Relaxed structures: Ta2C

Hydrostatic pressure was applied to Ta2C. The atoms and the lattice relaxed at each pressure.

Ta2C (P-3m1), at 5 GPa, relaxed in PBE (VASP):
{"group": "P-3m1", "cell": {"a": 3.104, "c": 4.933}, "sites": [["C", "1a", 0, 0, 0], ["Ta", "2d", "1/3", "2/3", 0.2538]]}

Ta2C (P-3m1), at 10 GPa, relaxed in PBE (VASP):
{"group": "P-3m1", "cell": {"a": 3.086, "c": 4.905}, "sites": [["C", "1a", 0, 0, 0], ["Ta", "2d", "1/3", "2/3", 0.2547]]}

Ta2C (P-3m1), at 15 GPa, relaxed in PBE (VASP):
{"group": "P-3m1", "cell": {"a": 3.069, "c": 4.88}, "sites": [["C", "1a", 0, 0, 0], ["Ta", "2d", "1/3", "2/3", 0.2554]]}

Ta2C (P-3m1), at 20 GPa, relaxed in PBE (VASP):
{"group": "P-3m1", "cell": {"a": 3.054, "c": 4.857}, "sites": [["C", "1a", 0, 0, 0], ["Ta", "2d", "1/3", "2/3", 0.2561]]}
